CoIn2SiO6 (R3)

This crystal was derived from CoIn2GeO6 (R3) by replacing Ge by Si.

How was it computed?
The geometry is from r2SCAN (VASP, 520 eV cutoff) under symmetry constraints. Single-point runs followed with the hybrid HSE06 (VASP). Values from PBEsol (VASP) and the machine-learned potential CHGNet 0.3.0 follow a separate relaxation.

Computing times, on virtual CPUs of a shared Intel Xeon server
Method | k-points | One run
r2SCAN (VASP) | 7×7×7 | not given
r2SCAN (GPAW) | 7×7×7 | 7.3 min on 8 CPUs
PBEsol (VASP) | 7×7×7 | not given
HSE06 (VASP) | 4×4×4 | not given
CHGNet 0.3.0 | n/a | under 1 s on 1 CPU
PBEsol+DMFT (w2dynamics) | 8×8×8 | not given
One run is the wall time to compute the 10-atom cell from scratch, at fixed geometry with those k-points, plus any analysis of its bands, orbitals and charges, which differs between methods. DMFT's k-points and times are for primitive cells, which can have fewer atoms, and one run covers its bands and all the iterations of its loop.

The spins were started parallel, and another order may lie lower.

Where are the atoms?
data_CoIn2SiO6
_symmetry_space_group_name_H-M 'R3'
_symmetry_Int_Tables_number 146
_cell_length_a 5.192
_cell_length_b 5.192
_cell_length_c 13.561
_cell_angle_alpha 90
_cell_angle_beta 90
_cell_angle_gamma 120
loop_
_atom_site_label
_atom_site_fract_x
_atom_site_fract_y
_atom_site_fract_z
O1 0.043 0.6365 0.2654
O2 0.0648 0.3541 0.1105
Co1 0 0 0.0004
Si1 0 0 0.5125
In1 0 0 0.2216
In2 0 0 0.7281

What does the calculation predict?
Property | r2SCAN | HSE06 | PBEsol | CHGNet 0.3.0
Band gap (eV) | 1.25 | 3.01 | 0.09 | n/a
Formation energy (eV/atom) | −1.979 | n/a | −1.732 | n/a
Spin moment per atom (μB) | 0.30 | 0.30 | 0.30 | n/a
Volume per atom (Å³) | 10.55 | n/a | 10.48 | 10.98
Bulk modulus (GPa) | n/a | n/a | n/a | 105

In r2SCAN the valence edge is mainly Co d. In GPAW, r2SCAN gives a band gap of 1.15 eV. Dynamical mean-field theory (PBEsol+DMFT in w2dynamics; U = 8.1 eV and J = 0.88 eV on Co d; a static U of 8 eV on O p) describes the paramagnet at 600 K. Such results depend on U and J, and a gap is typically 0.6 eV off. The paramagnet is an insulator, whose gap is set by a wide band with few states. It has a gap of about 2.7 eV and unscreened d moments of up to 2.9 μB.

What is known of its stability?
At 0 K, CHGNet 0.3.0 finds no imaginary vibration in a supercell of 80 atoms.